Relaxed structures from a DFT study of Ni on Be's site in BeO (P63mc)

They can include metastable forms and reference structures, such as a clean host or a free molecule. Learned potentials proposed many of the starting structures, and made any amorphous part.

A periodic cell (Be51NiO52, atomic moments summing to 1.9 μB), relaxed in r2SCAN:
104
Lattice="6.7271 6.991 0 -2.6908 9.3213 0 4.0363 2.3303 8.741" pbc="T T T"
Be 1.36 3.945 0
Be 2.698 6.224 0
Be 5.349 6.182 0.002
Be -1.308 8.482 0.001
Be 0.061 10.842 0
Be 2.709 10.876 -0.001
Be 5.352 10.949 0
Be 1.331 13.185 0.003
Be 4.015 13.225 0.003
O 1.344 8.541 1.647
O 4.036 8.546 1.647
O 1.344 3.883 1.653
O 4.03 3.879 1.656
O 0 6.209 1.651
O 2.694 6.215 1.655
O 5.375 6.212 1.656
O -1.343 8.537 1.652
O -0.001 10.867 1.652
O 2.696 10.874 1.653
O 5.379 10.881 1.651
O 4.028 13.21 1.657
O 6.728 8.543 1.8
Be 2.689 3.101 2.192
Be 1.345 5.439 2.183
Be 4.033 5.432 2.19
Be 0.002 7.763 2.185
Be 2.692 7.77 2.184
Be 5.37 7.763 2.211
Be -1.338 10.083 2.217
Be 1.349 10.092 2.18
Be 4.042 10.096 2.181
Be 6.721 10.111 2.217
Be 2.687 12.427 2.19
Be 5.379 12.431 2.186
Be 4.034 14.762 2.184
O 2.694 3.107 3.85
O 1.343 5.44 3.826
O 4.033 5.425 3.847
O 0 7.763 3.834
O 2.687 7.771 3.83
O 1.346 10.091 3.825
O 4.04 10.093 3.831
O 2.684 12.43 3.845
O 5.381 12.429 3.832
O 4.037 14.757 3.831
O 5.371 7.761 3.856
O 8.083 7.756 3.858
O 6.725 10.112 3.857
Be 1.343 3.891 4.371
Be 4.037 3.883 4.39
Be 2.683 6.22 4.357
Be 5.385 6.212 4.369
Be 1.342 8.541 4.366
Be 4.032 8.542 4.373
Be 6.728 8.545 4.369
Be 0.004 10.866 4.371
Be 2.691 10.862 4.356
Be 5.377 10.879 4.376
Be 4.04 13.206 4.361
Be 6.726 13.203 4.366
Be 5.383 15.526 4.376
O 2.674 6.234 5.995
O 5.397 6.223 6.008
O 1.336 8.547 6.014
O 4.036 8.539 6.02
O 6.732 8.549 6.019
O 9.415 8.53 6.009
O 2.693 10.847 5.995
O 5.376 10.875 6.023
O 8.063 10.886 6.01
O 4.053 13.204 6.002
O 6.731 13.206 6.015
O 5.378 15.526 6.023
O 4.043 3.889 6.091
Be 2.647 3.08 6.536
Be 4.029 5.514 6.526
Be 2.749 12.381 6.524
Be 8.076 12.435 6.549
Be 2.679 7.783 6.554
Be 5.391 7.776 6.554
Be 8.067 7.756 6.556
Be 1.341 10.096 6.551
Be 4.041 10.084 6.556
Be 6.722 10.101 6.553
Be 5.397 12.427 6.553
Be 4.034 14.751 6.551
Be 6.724 14.757 6.554
O 4.011 5.717 8.137
O 2.91 12.265 8.136
O 6.706 5.412 8.205
O 8.053 7.729 8.208
O 2.654 7.823 8.204
O 5.409 7.799 8.206
O 9.249 9.996 8.153
O 4.06 10.051 8.204
O 6.707 10.1 8.203
O 5.433 12.423 8.205
O 8.085 12.434 8.203
O 6.72 14.758 8.207
O 8.063 17.099 8.204
Ni 4.09 3.922 8.638
Be 4.041 8.535 8.738
Be 5.381 10.863 8.735
Be 8.037 10.87 8.737

A periodic cell (Be51NiO52, charge +1, net moment 3 μB), relaxed in HSE06:
104
Lattice="6.7271 6.991 0 -2.6908 9.3213 0 4.0363 2.3303 8.741" pbc="T T T"
Be 1.391 3.944 0.011
Be 5.342 6.144 0.011
Be 0.004 6.212 0
Be 2.689 6.221 0.002
Be -1.316 8.473 0.01
Be 1.338 8.54 0.001
Be 3.958 8.555 0.01
Be 0.08 10.877 0.011
Be 2.702 10.881 0.002
Be 5.339 10.943 0.01
Be 1.343 13.192 0.003
Be 4.024 13.213 0.002
O -0.001 6.214 1.648
O -1.346 8.546 1.648
O 1.343 8.545 1.649
O 4.035 8.545 1.648
O 5.384 10.879 1.648
O 1.345 3.884 1.651
O 4.032 3.88 1.654
O 2.691 6.215 1.652
O 5.375 6.215 1.651
O 0 10.872 1.651
O 2.695 10.876 1.651
O 4.032 13.21 1.651
O 6.727 8.544 1.777
Be 2.694 3.107 2.194
Be 1.345 5.447 2.188
Be 4.026 5.429 2.192
Be 5.338 7.745 2.234
Be 0.006 7.762 2.19
Be 2.681 7.767 2.189
Be -1.305 10.072 2.235
Be 1.356 10.093 2.188
Be 4.035 10.101 2.191
Be 6.726 10.146 2.234
Be 2.69 12.429 2.188
Be 5.38 12.44 2.189
Be 4.034 14.756 2.19
O 2.691 3.107 3.845
O 1.344 5.44 3.829
O 4.035 5.432 3.844
O 0 7.767 3.834
O 2.689 7.77 3.831
O 1.346 10.095 3.83
O 4.039 10.096 3.832
O 2.688 12.429 3.843
O 5.382 12.429 3.831
O 4.037 14.761 3.831
O 5.372 7.764 3.851
O 8.079 7.761 3.852
O 6.724 10.107 3.851
Be 1.341 3.895 4.367
Be 4.036 3.882 4.363
Be 2.682 6.221 4.358
Be 5.387 6.211 4.367
Be 1.342 8.543 4.367
Be 4.028 8.546 4.376
Be 6.726 8.546 4.378
Be 0.006 10.867 4.367
Be 2.691 10.866 4.357
Be 5.374 10.881 4.376
Be 4.043 13.208 4.357
Be 6.727 13.207 4.367
Be 5.384 15.526 4.377
O 2.682 6.226 6.005
O 5.392 6.22 6.009
O 1.34 8.548 6.018
O 4.035 8.543 6.021
O 6.728 8.547 6.021
O 9.413 8.533 6.009
O 2.691 10.862 6.005
O 5.376 10.877 6.021
O 8.061 10.882 6.009
O 4.049 13.207 6.005
O 6.731 13.207 6.018
O 5.38 15.529 6.023
O 4.035 3.884 6.071
Be 2.645 3.082 6.488
Be 4.035 5.49 6.486
Be 2.683 7.781 6.547
Be 5.385 7.776 6.548
Be 8.064 7.755 6.549
Be 1.342 10.094 6.544
Be 4.039 10.09 6.548
Be 6.715 10.099 6.548
Be 2.736 12.402 6.485
Be 5.395 12.429 6.547
Be 8.071 12.435 6.544
Be 4.04 14.756 6.546
Be 6.727 14.758 6.553
O 6.719 5.425 8.209
O 4.036 5.604 8.153
O 8.054 7.741 8.206
O 2.676 7.796 8.204
O 5.393 7.785 8.204
O 9.271 10.015 8.154
O 4.045 10.079 8.202
O 6.703 10.098 8.203
O 2.835 12.345 8.153
O 5.413 12.426 8.205
O 8.086 12.428 8.206
O 6.727 14.759 8.208
O 8.065 17.102 8.207
Ni 4.035 3.883 8.692

A periodic cell (Be51NiO52, net moment 2 μB), relaxed in HSE06:
104
Lattice="6.7271 6.991 0 -2.6908 9.3213 0 4.0363 2.3303 8.741" pbc="T T T"
Be 3.961 8.542 0
Be 0.078 10.863 0.002
Be 2.72 10.882 0.001
Be 1.335 13.187 0.001
Be 4.026 13.226 0
O 0 6.214 1.649
O -1.344 8.548 1.647
O 5.384 10.88 1.65
O 1.347 3.883 1.654
O 4.033 3.881 1.656
O 2.691 6.216 1.653
O 5.371 6.217 1.651
O 1.34 8.547 1.651
O 4.028 8.548 1.653
O 0.006 10.875 1.657
O 2.698 10.881 1.655
O 4.032 13.213 1.651
O 6.725 8.542 1.808
Be 2.69 3.106 2.191
Be 1.345 5.439 2.183
Be 4.03 5.433 2.191
Be 0.001 7.767 2.185
Be 2.685 7.77 2.186
Be 5.364 7.766 2.222
Be -1.334 10.094 2.221
Be 1.351 10.098 2.186
Be 4.041 10.101 2.185
Be 6.726 10.109 2.215
Be 2.689 12.432 2.189
Be 5.381 12.433 2.182
Be 4.033 14.766 2.18
O 2.692 3.108 3.849
O 1.344 5.442 3.828
O 4.033 5.429 3.848
O 0 7.767 3.833
O 2.687 7.771 3.833
O 1.348 10.096 3.831
O 4.04 10.097 3.833
O 2.688 12.431 3.845
O 5.383 12.431 3.829
O 4.037 14.764 3.826
O 5.367 7.762 3.859
O 8.082 7.76 3.858
O 6.723 10.112 3.857
Be 1.337 3.894 4.367
Be 4.035 3.88 4.388
Be 2.684 6.22 4.363
Be 5.384 6.213 4.371
Be 1.343 8.546 4.368
Be 4.03 8.544 4.376
Be 6.725 8.547 4.371
Be 0.003 10.868 4.37
Be 2.693 10.868 4.36
Be 5.377 10.882 4.374
Be 4.044 13.212 4.356
Be 6.728 13.208 4.365
Be 5.383 15.531 4.374
O 2.681 6.228 6.003
O 5.396 6.219 6.008
O 4.035 8.541 6.022
O 6.727 8.549 6.022
O 9.411 8.53 6.006
O 1.34 8.551 6.018
O 2.693 10.858 6
O 5.372 10.88 6.021
O 8.051 10.889 6.002
O 4.059 13.213 5.994
O 6.733 13.212 6.014
O 5.381 15.529 6.02
O 4.035 3.877 6.09
Be 4.036 5.492 6.534
Be 1.341 10.103 6.548
Be 9.349 10.069 6.528
Be 2.76 12.397 6.522
Be 8.074 12.435 6.549
Be 2.682 7.78 6.554
Be 5.386 7.772 6.554
Be 8.062 7.755 6.552
Be 4.038 10.088 6.553
Be 6.711 10.102 6.554
Be 5.399 12.433 6.554
Be 4.039 14.754 6.551
Be 6.727 14.761 6.554
O 4.035 5.64 8.149
O 9.166 9.985 8.139
O 2.943 12.313 8.133
O 6.724 5.422 8.205
O 8.04 7.723 8.205
O 2.668 7.806 8.204
O 5.396 7.786 8.205
O 4.051 10.06 8.202
O 6.674 10.1 8.204
O 5.447 12.432 8.206
O 8.088 12.432 8.202
O 6.73 14.765 8.207
O 8.063 17.119 8.204
Ni 4.037 3.829 8.646
Be 5.396 6.25 8.74
Be 4.042 8.535 8.738
Be 9.353 8.504 8.739
Be 6.719 8.55 8.738
Be 2.74 10.833 8.737
Be 5.37 10.874 8.738
Be 9.408 13.254 8.739

A periodic cell (Be51NiO52, charge -1, net moment 1 μB), relaxed in HSE06:
104
Lattice="6.7271 6.991 0 -2.6908 9.3213 0 4.0363 2.3303 8.741" pbc="T T T"
Be 2.715 10.867 0.001
Be 1.332 13.178 0.001
Be 4.024 13.22 0.001
O 1.348 3.88 1.663
O 4.034 3.87 1.659
O 0.001 6.203 1.655
O 2.696 6.211 1.659
O 5.374 6.206 1.663
O -1.343 8.534 1.659
O 1.341 8.538 1.655
O 4.032 8.54 1.659
O 0.005 10.864 1.663
O 2.699 10.87 1.658
O 5.384 10.875 1.66
O 4.03 13.204 1.658
O 6.726 8.539 1.915
Be 2.686 3.094 2.189
Be 1.347 5.429 2.182
Be 4.037 5.427 2.19
Be -0.003 7.76 2.184
Be 2.692 7.766 2.184
Be 5.38 7.764 2.223
Be -1.348 10.09 2.222
Be 1.347 10.09 2.183
Be 4.048 10.089 2.185
Be 6.727 10.091 2.224
Be 2.689 12.422 2.191
Be 5.381 12.422 2.184
Be 4.035 14.762 2.182
O 2.69 3.098 3.849
O 1.346 5.436 3.83
O 4.033 5.422 3.846
O 0.002 7.757 3.838
O 2.688 7.765 3.835
O 1.351 10.086 3.83
O 4.043 10.088 3.839
O 2.688 12.422 3.844
O 5.382 12.426 3.835
O 4.038 14.756 3.832
O 8.093 7.744 3.878
O 5.358 7.75 3.88
O 6.724 10.119 3.881
Be 1.341 3.887 4.379
Be 4.033 3.874 4.398
Be 2.686 6.213 4.365
Be 5.383 6.206 4.379
Be 1.344 8.537 4.37
Be 4.032 8.535 4.387
Be 6.728 8.54 4.368
Be 0.005 10.859 4.378
Be 2.694 10.859 4.364
Be 5.379 10.876 4.387
Be 4.041 13.205 4.363
Be 6.729 13.198 4.37
Be 5.386 15.524 4.383
O 2.675 6.224 5.995
O 5.403 6.213 6.006
O 1.339 8.538 6.017
O 4.034 8.533 6.032
O 6.733 8.545 6.028
O 9.42 8.519 6.005
O 2.69 10.843 5.994
O 5.369 10.875 6.032
O 8.058 10.886 6.007
O 4.056 13.206 5.993
O 6.729 13.202 6.017
O 5.385 15.519 6.026
O 4.038 3.877 6.064
Be 2.739 12.391 6.548
Be 2.646 3.075 6.559
Be 4.037 5.485 6.554
Be 2.682 7.767 6.566
Be 5.392 7.764 6.566
Be 8.072 7.752 6.564
Be 1.343 10.093 6.554
Be 4.032 10.083 6.571
Be 6.721 10.099 6.566
Be 5.389 12.427 6.568
Be 8.078 12.427 6.554
Be 4.037 14.745 6.556
Be 6.727 14.751 6.561
O 4.034 5.727 8.114
O 9.165 9.947 8.119
O 2.95 12.268 8.108
O 6.726 5.415 8.201
O 8.048 7.708 8.212
O 2.657 7.809 8.211
O 5.414 7.794 8.212
O 4.051 10.046 8.212
O 6.683 10.101 8.211
O 5.44 12.427 8.213
O 8.085 12.43 8.2
O 6.728 14.752 8.211
O 8.062 17.089 8.2
Ni 4.051 3.878 8.738
Be 5.381 6.229 8.735
Be 4.043 8.526 8.737
Be 6.734 8.549 8.738
Be 9.387 8.528 8.736
Be 2.711 10.854 8.733
Be 5.37 10.867 8.737
Be 8.052 10.858 8.733
Be 4.058 13.177 8.737
Be 9.422 13.232 8.735

A periodic cell (Be51NiO52, charge +1, net moment 3 μB), relaxed in DD-RSH-CAM:
104
Lattice="6.7271 6.991 0 -2.6908 9.3213 0 4.0363 2.3303 8.741" pbc="T T T"
Be 1.388 3.949 0.007
Be 5.337 6.144 0.007
Be 0.005 6.215 0
Be 2.687 6.22 0.001
Be -1.311 8.473 0.006
Be 1.341 8.539 0
Be 3.955 8.55 0.006
Be 0.082 10.873 0.007
Be 2.701 10.881 0.002
Be 5.341 10.948 0.006
Be 1.343 13.193 0.002
Be 4.025 13.212 0.002
O -0.001 6.215 1.649
O -1.345 8.546 1.647
O 1.344 8.544 1.649
O 4.035 8.544 1.648
O 5.385 10.88 1.648
O 1.343 3.884 1.651
O 4.032 3.88 1.653
O 2.69 6.215 1.652
O 5.374 6.215 1.651
O 0 10.87 1.651
O 2.695 10.876 1.651
O 4.032 13.209 1.651
O 6.727 8.544 1.768
Be 2.694 3.107 2.192
Be 1.344 5.448 2.188
Be 4.025 5.429 2.191
Be 5.338 7.745 2.238
Be 0.007 7.762 2.19
Be 2.681 7.766 2.189
Be -1.305 10.072 2.24
Be 1.357 10.092 2.188
Be 4.035 10.101 2.19
Be 6.725 10.145 2.238
Be 2.69 12.429 2.188
Be 5.381 12.441 2.189
Be 4.034 14.756 2.189
O 2.69 3.107 3.845
O 1.344 5.439 3.83
O 4.035 5.432 3.845
O -0.001 7.767 3.835
O 2.689 7.77 3.832
O 1.346 10.096 3.83
O 4.039 10.096 3.832
O 2.688 12.429 3.844
O 5.382 12.43 3.832
O 4.037 14.761 3.83
O 5.373 7.764 3.851
O 8.079 7.761 3.853
O 6.725 10.107 3.851
Be 1.34 3.894 4.368
Be 4.036 3.882 4.36
Be 2.682 6.221 4.358
Be 5.387 6.212 4.367
Be 1.342 8.544 4.367
Be 4.028 8.546 4.376
Be 6.726 8.546 4.379
Be 0.005 10.866 4.368
Be 2.691 10.866 4.357
Be 5.374 10.881 4.375
Be 4.043 13.208 4.357
Be 6.727 13.207 4.367
Be 5.384 15.526 4.377
O 2.683 6.228 6.006
O 5.39 6.221 6.009
O 1.34 8.55 6.018
O 4.035 8.543 6.021
O 6.728 8.547 6.022
O 9.411 8.534 6.01
O 2.692 10.863 6.005
O 5.376 10.877 6.021
O 8.061 10.881 6.009
O 4.049 13.206 6.005
O 6.732 13.207 6.018
O 5.379 15.528 6.022
O 4.035 3.884 6.077
Be 2.64 3.079 6.49
Be 4.035 5.495 6.488
Be 2.682 7.783 6.547
Be 5.385 7.778 6.548
Be 8.063 7.754 6.549
Be 1.342 10.095 6.543
Be 4.041 10.089 6.547
Be 6.714 10.099 6.548
Be 2.74 12.399 6.486
Be 5.397 12.428 6.547
Be 8.072 12.434 6.542
Be 4.039 14.755 6.544
Be 6.727 14.758 6.552
O 6.718 5.425 8.209
O 4.035 5.595 8.157
O 8.053 7.741 8.206
O 2.676 7.797 8.204
O 5.392 7.786 8.204
O 9.28 10.02 8.158
O 4.046 10.079 8.202
O 6.704 10.098 8.204
O 2.828 12.349 8.157
O 5.414 12.426 8.205
O 8.086 12.428 8.207
O 6.727 14.759 8.209
O 8.066 17.102 8.208
Ni 4.036 3.882 8.694

A periodic cell (Be51NiO52, net moment 2 μB), relaxed in DD-RSH-CAM:
104
Lattice="6.7271 6.991 0 -2.6908 9.3213 0 4.0363 2.3303 8.741" pbc="T T T"
Be 2.719 10.879 0
Be 1.333 13.185 -0.001
Be 4.025 13.225 0
O 0 6.214 1.65
O 5.371 6.217 1.65
O -1.344 8.548 1.646
O 5.386 10.88 1.65
O 1.345 3.884 1.653
O 4.031 3.88 1.655
O 2.691 6.216 1.654
O 1.342 8.546 1.651
O 4.032 8.547 1.652
O 0.003 10.873 1.655
O 2.698 10.88 1.655
O 4.031 13.213 1.652
O 6.725 8.544 1.823
Be 2.689 3.105 2.189
Be 1.344 5.439 2.183
Be 4.03 5.433 2.191
Be 0.001 7.767 2.184
Be 2.687 7.77 2.185
Be 5.368 7.766 2.231
Be -1.337 10.094 2.23
Be 1.35 10.098 2.184
Be 4.042 10.1 2.183
Be 6.726 10.107 2.225
Be 2.688 12.432 2.187
Be 5.382 12.432 2.182
Be 4.033 14.765 2.179
O 2.691 3.107 3.85
O 1.345 5.442 3.828
O 4.033 5.429 3.848
O 0.001 7.766 3.833
O 2.687 7.771 3.832
O 1.349 10.096 3.829
O 4.04 10.096 3.832
O 2.688 12.43 3.845
O 5.384 12.432 3.829
O 4.038 14.764 3.827
O 5.365 7.761 3.864
O 8.084 7.758 3.863
O 6.723 10.115 3.863
Be 1.337 3.895 4.369
Be 4.034 3.88 4.387
Be 2.684 6.221 4.363
Be 5.384 6.213 4.371
Be 1.343 8.546 4.367
Be 4.03 8.544 4.377
Be 6.726 8.547 4.371
Be 0.003 10.866 4.37
Be 2.693 10.866 4.359
Be 5.376 10.882 4.375
Be 4.045 13.211 4.356
Be 6.729 13.208 4.366
Be 5.384 15.53 4.375
O 2.68 6.231 6.002
O 5.397 6.221 6.006
O 4.035 8.542 6.022
O 6.728 8.549 6.022
O 9.41 8.529 6.005
O 1.339 8.551 6.017
O 2.693 10.856 5.998
O 5.373 10.879 6.022
O 8.053 10.888 6.003
O 4.059 13.211 5.993
O 6.733 13.21 6.016
O 5.379 15.527 6.021
O 4.035 3.879 6.095
Be 4.037 5.503 6.535
Be 1.34 10.103 6.546
Be 9.345 10.064 6.529
Be 2.764 12.392 6.521
Be 8.075 12.435 6.547
Be 2.681 7.782 6.553
Be 5.387 7.774 6.554
Be 8.062 7.753 6.552
Be 4.039 10.088 6.553
Be 6.712 10.101 6.553
Be 5.399 12.432 6.552
Be 4.038 14.753 6.55
Be 6.727 14.761 6.553
O 4.035 5.658 8.144
O 9.172 9.98 8.136
O 2.937 12.308 8.13
O 6.721 5.42 8.206
O 8.039 7.72 8.206
O 2.666 7.812 8.204
O 5.397 7.793 8.205
O 4.053 10.06 8.202
O 6.676 10.1 8.204
O 5.447 12.431 8.205
O 8.091 12.431 8.202
O 6.729 14.763 8.207
O 8.063 17.117 8.204
Ni 4.037 3.846 8.655
Be 5.392 6.262 8.734
Be 4.042 8.539 8.737
Be 9.349 8.501 8.734
Be 6.718 8.55 8.737
Be 2.746 10.831 8.732
Be 5.374 10.872 8.737
Be 8 10.864 8.736
Be 4.113 13.185 8.737
Be 9.41 13.264 8.735

A periodic cell (Be51NiO52, charge -1, net moment 1 μB), relaxed in DD-RSH-CAM:
104
Lattice="6.7271 6.991 0 -2.6908 9.3213 0 4.0363 2.3303 8.741" pbc="T T T"
Ni 0.01 1.548 0.005
O 1.346 3.878 1.663
O 4.035 3.869 1.659
O 0 6.204 1.655
O 2.696 6.211 1.66
O 5.374 6.206 1.663
O -1.342 8.536 1.657
O 1.341 8.539 1.654
O 4.034 8.539 1.659
O 0.004 10.862 1.662
O 2.699 10.871 1.657
O 5.384 10.875 1.658
O 4.03 13.204 1.657
O 6.727 8.538 1.935
Be 2.686 3.094 2.187
Be 1.347 5.429 2.182
Be 4.037 5.426 2.19
Be -0.003 7.76 2.184
Be 2.692 7.766 2.183
Be 5.385 7.766 2.231
Be -1.351 10.091 2.232
Be 1.347 10.091 2.183
Be 4.048 10.089 2.183
Be 6.726 10.087 2.233
Be 2.689 12.422 2.191
Be 5.381 12.421 2.184
Be 4.035 14.762 2.18
O 2.689 3.098 3.849
O 1.346 5.436 3.83
O 4.033 5.422 3.847
O 0.003 7.757 3.839
O 2.688 7.764 3.835
O 1.351 10.087 3.831
O 4.044 10.088 3.838
O 2.688 12.422 3.846
O 5.383 12.426 3.835
O 4.038 14.757 3.832
O 5.355 7.748 3.884
O 8.096 7.743 3.884
O 6.725 10.122 3.885
Be 1.34 3.888 4.382
Be 4.032 3.874 4.401
Be 2.686 6.212 4.366
Be 5.382 6.207 4.381
Be 1.345 8.537 4.369
Be 4.032 8.534 4.388
Be 6.728 8.54 4.368
Be 0.005 10.858 4.38
Be 2.695 10.858 4.364
Be 5.38 10.875 4.387
Be 4.042 13.205 4.363
Be 6.73 13.198 4.369
Be 5.386 15.524 4.383
O 2.675 6.226 5.995
O 5.404 6.214 6.007
O 1.338 8.539 6.016
O 4.033 8.533 6.032
O 6.734 8.544 6.028
O 9.419 8.517 6.005
O 2.691 10.842 5.993
O 5.368 10.875 6.032
O 8.056 10.886 6.008
O 4.058 13.205 5.992
O 6.731 13.203 6.017
O 5.385 15.516 6.026
O 4.038 3.877 6.071
Be 4.036 5.492 6.557
Be 8.07 7.75 6.562
Be 2.681 7.77 6.565
Be 5.392 7.766 6.564
Be 1.342 10.094 6.553
Be 4.033 10.083 6.569
Be 6.719 10.098 6.564
Be 9.367 10.062 6.561
Be 2.745 12.388 6.551
Be 5.391 12.427 6.566
Be 8.079 12.427 6.553
Be 4.037 14.744 6.555
Be 6.727 14.751 6.561
O 4.035 5.737 8.11
O 9.156 9.939 8.114
O 2.957 12.265 8.106
O 6.721 5.412 8.202
O 8.043 7.705 8.21
O 2.656 7.815 8.21
O 5.413 7.798 8.21
O 4.054 10.046 8.21
O 6.681 10.098 8.209
O 5.445 12.425 8.212
O 8.09 12.428 8.201
O 6.728 14.752 8.212
O 8.062 17.094 8.201
Be 5.376 6.24 8.73
Be 4.044 8.531 8.735
Be 6.73 8.547 8.737
Be 9.375 8.526 8.731
Be 8.048 10.848 8.727
Be 2.721 10.854 8.727
Be 5.374 10.864 8.734
Be 4.065 13.169 8.73
Be 6.754 13.196 8.739
Be 9.427 13.241 8.728
Be 5.365 15.508 8.74
Be 8.062 15.553 8.74

A periodic cell (Be51NiO52, charge +2, net moment 2 μB), relaxed in HSE06:
104
Lattice="6.7271 6.991 0 -2.6908 9.3213 0 4.0363 2.3303 8.741" pbc="T T T"
Be 1.418 3.963 0.039
Be 5.348 6.114 0.039
Be 0.007 6.21 0.007
Be 2.686 6.229 0.001
Be -1.317 8.439 0.046
Be 1.334 8.538 0.007
Be 3.928 8.572 0.046
Be 0.107 10.889 0.039
Be 5.311 10.959 0.045
Be 1.347 13.191 0.001
O 2.688 6.223 1.649
O 6.724 8.545 1.57
O 2.695 10.871 1.647
O 4.038 13.208 1.647
O 1.352 3.895 1.656
O 4.034 3.881 1.694
O 0.002 6.212 1.653
O 5.378 6.205 1.655
O -1.346 8.527 1.66
O 1.34 8.546 1.653
O 4.021 8.551 1.661
O 0.011 10.873 1.655
O 5.37 10.887 1.661
Be 2.664 3.089 2.165
Be 1.343 5.456 2.198
Be 4.022 5.471 2.16
Be 5.339 7.75 2.18
Be 0.01 7.758 2.203
Be 2.673 7.771 2.202
Be -1.308 10.066 2.179
Be 1.359 10.086 2.198
Be 4.03 10.101 2.205
Be 6.72 10.148 2.178
Be 2.728 12.407 2.151
Be 5.386 12.444 2.201
Be 4.038 14.748 2.203
O 2.69 3.107 3.835
O 1.344 5.438 3.838
O 4.035 5.437 3.835
O 0 7.768 3.842
O 2.69 7.764 3.841
O 5.389 7.769 3.812
O 8.067 7.771 3.811
O 1.345 10.097 3.838
O 4.033 10.098 3.84
O 6.727 10.093 3.81
O 2.692 12.427 3.833
O 5.38 12.431 3.84
O 4.035 14.756 3.838
Be 4.039 3.883 3.922
Be 1.331 3.895 4.36
Be 2.674 6.221 4.368
Be 5.397 6.22 4.361
Be 1.343 8.541 4.373
Be 4.035 8.544 4.365
Be 6.728 8.547 4.362
Be 0.001 10.858 4.36
Be 2.687 10.859 4.368
Be 5.376 10.876 4.365
Be 4.049 13.212 4.368
Be 6.725 13.21 4.373
Be 5.383 15.533 4.366
O 2.688 6.22 6.016
O 5.387 6.219 6.01
O 4.038 8.541 6.016
O 6.729 8.546 6.013
O 9.409 8.538 6.011
O 1.34 8.551 6.024
O 2.689 10.871 6.016
O 5.38 10.875 6.016
O 8.064 10.877 6.009
O 4.042 13.205 6.018
O 6.734 13.208 6.024
O 5.377 15.532 6.019
Be 4.037 5.565 6.542
Be 8.056 7.749 6.547
Be 2.682 7.79 6.548
Be 5.388 7.786 6.545
Be 9.303 10.034 6.54
Be 1.341 10.093 6.547
Be 4.047 10.082 6.546
Be 6.707 10.097 6.546
Be 2.799 12.365 6.545
Be 5.406 12.424 6.547
Be 8.069 12.434 6.548
Be 4.043 14.759 6.547
O 4.031 3.883 6.564
Be 6.726 14.76 6.553
O 6.721 5.426 8.219
O 4.038 5.654 8.21
O 8.053 7.738 8.214
O 2.677 7.796 8.206
O 5.395 7.787 8.203
O 9.228 9.991 8.21
O 4.044 10.077 8.204
O 6.703 10.101 8.203
O 2.875 12.322 8.211
O 5.413 12.425 8.206
O 8.091 12.424 8.212
O 6.724 14.76 8.217
O 8.066 17.106 8.211
Ni 4.037 3.886 8.46
Be 6.739 13.207 8.739
Be 8.064 15.543 8.739

A periodic cell (Be51NiO52, charge -2), relaxed in HSE06:
104
Lattice="6.7271 6.991 0 -2.6908 9.3213 0 4.0363 2.3303 8.741" pbc="T T T"
Be 1.317 3.836 0
Be -1.386 8.595 0.005
Be -0.071 10.872 0.008
Be 2.702 10.863 0.003
Ni 0.324 1.365 0.228
O 1.348 3.883 1.678
O 4.035 3.878 1.655
O 0.008 6.195 1.659
O 2.693 6.21 1.658
O 5.368 6.208 1.673
O -1.322 8.481 1.688
O 1.342 8.532 1.658
O 4.01 8.538 1.659
O 0.063 10.875 1.69
O 2.709 10.869 1.66
O 5.375 10.893 1.659
O 4.027 13.206 1.654
O 6.62 8.601 2.011
Be -1.397 10.121 2.03
Be 2.687 3.089 2.191
Be 1.35 5.426 2.184
Be 4.037 5.429 2.183
Be 0.003 7.75 2.193
Be 2.684 7.765 2.181
Be 5.343 7.766 2.239
Be 1.355 10.086 2.187
Be 4.052 10.088 2.179
Be 6.708 10.123 2.241
Be 2.688 12.422 2.18
Be 5.379 12.429 2.177
Be 4.037 14.769 2.184
O 2.684 3.102 3.844
O 1.347 5.442 3.837
O 4.027 5.424 3.837
O 0.006 7.752 3.849
O 2.683 7.764 3.84
O 1.353 10.077 3.83
O 4.048 10.085 3.834
O 2.69 12.419 3.828
O 5.382 12.431 3.828
O 4.031 14.762 3.83
O 5.332 7.739 3.904
O 8.086 7.752 3.881
O 6.72 10.147 3.907
Be 6.731 8.537 4.341
Be 2.692 10.848 4.347
Be 4.045 13.216 4.346
Be 1.343 3.891 4.391
Be 4.024 3.874 4.377
Be 2.687 6.212 4.372
Be 5.374 6.203 4.388
Be 1.341 8.535 4.376
Be 4.026 8.534 4.4
Be -0.012 10.854 4.364
Be 5.375 10.883 4.398
Be 6.727 13.2 4.378
Be 5.383 15.547 4.367
O 4.036 3.878 6.005
O 2.675 6.219 6
O 5.396 6.205 6.013
O 1.34 8.531 6.02
O 4.028 8.534 6.041
O 6.726 8.546 6.03
O 9.423 8.529 6.005
O 2.685 10.827 5.956
O 5.36 10.88 6.04
O 8.062 10.89 6.015
O 4.068 13.222 5.955
O 6.727 13.201 6.024
O 5.387 15.527 6.025
Be 1.341 10.095 6.546
Be 2.725 12.402 6.46
Be 2.678 3.096 6.58
Be 4.035 5.443 6.581
Be 2.685 7.759 6.575
Be 5.389 7.756 6.573
Be 8.076 7.767 6.561
Be 4.02 10.091 6.585
Be 6.722 10.098 6.566
Be 5.374 12.432 6.581
Be 8.076 12.425 6.565
Be 4.039 14.749 6.55
Be 6.723 14.753 6.562
O 2.986 12.251 7.952
O 4.015 5.644 8.125
O 9.223 10.004 8.126
O 6.739 5.433 8.189
O 8.061 7.733 8.212
O 2.663 7.795 8.214
O 5.405 7.773 8.217
O 4.046 10.047 8.22
O 6.689 10.097 8.21
O 5.433 12.429 8.219
O 8.078 12.431 8.207
O 6.727 14.752 8.211
O 8.059 17.075 8.187
Be 4.044 8.529 8.738
Be 6.731 8.541 8.732
Be 9.427 8.585 8.738
Be 5.362 10.87 8.734
Be 8.073 10.855 8.727
Be 9.435 13.205 8.732
Be 5.371 15.524 8.735
Be 8.065 15.549 8.737
